Crystal record: TaMo4Se10 (P1)

The starting structure is a guess, made by putting other elements into another crystal's structure, and relaxing or resizing it with learned potentials.

Method
Our DFT code relaxed the cell in r2SCAN+D3(BJ), with our DFT code's soft PAW datasets, plane waves to 500 eV, Gaussian smearing of 0.1 eV. That geometry also served for the hybrid HSE06+D3(BJ) (our DFT code). A copy was also relaxed with rVV10 (our DFT code).

Computing times, on virtual CPUs of a shared AMD EPYC server
Method | k-points | One run
r2SCAN+D3(BJ) (our DFT code) | 6×5×4 | 4.2 min on 4 CPUs
r2SCAN+D3(BJ) (VASP) | 6×5×4 | not given
rVV10 (our DFT code) | 6×5×4 | 2.3 min on 2 CPUs
MS1 (VASP) | 6×5×4 | not given
r2SCAN (our DFT code) | 6×5×4 | 2.6 min on 2 CPUs
HSE06+D3(BJ) (our DFT code) | 6×5×4 | 3.4 min on 12 CPUs
One run is the wall time to compute the 15-atom cell from scratch, at fixed geometry with those k-points, plus any analysis of its bands, orbitals and charges, which differs between methods.

HSE06+D3(BJ) tends to make a metal's bands too wide and its moments too large, so a GGA is often nearer to measurement. The density of states is a broadened average over interpolated bands, and can be 20% or more from the value at the Fermi level itself.

Structure
The crystal is triclinic (P1). Its primitive cell in POSCAR format:
TaMo4Se10
1.0
5.7883 0.0013 -0.0004
-0.9642 6.5896 -0.1477
-2.8945 -1.9363 8.13
Se Mo Ta
10 4 1
Direct
0.0627 0.7428 0.5495
0.2 0.2575 0.6521
0.2705 0.7412 0.9485
0.4084 0.2589 0.0523
0.4623 0.7427 0.3483
0.5995 0.2573 0.4512
0.6608 0.7416 0.745
0.7991 0.259 0.8486
0.8651 0.7415 0.1521
0.0027 0.2588 0.2556
0.2005 0.0001 0.4036
0.3985 0.0005 0.7975
0.6018 0.0001 0.2032
0.7972 0.0003 0.5971
0.0023 0.0005 0.0003

Properties
Property | r2SCAN+D3(BJ) | HSE06+D3(BJ) | rVV10
Formation energy (eV/atom) | −0.784 | n/a | −0.621
Volume per atom (Å³) | 20.56 | n/a | 21.44
Density of states within 0.4 eV of E_F (states/eV per atom) | 0.33 | 0.27 | 0.39

It has no band gap in r2SCAN+D3(BJ), and the states at the Fermi level are mainly Mo d and Se p. It has none in HSE06+D3(BJ) either.

Experiment
A sample of this composition has been made, with a cell that fits P63/mmc (Hotje et al., 2005).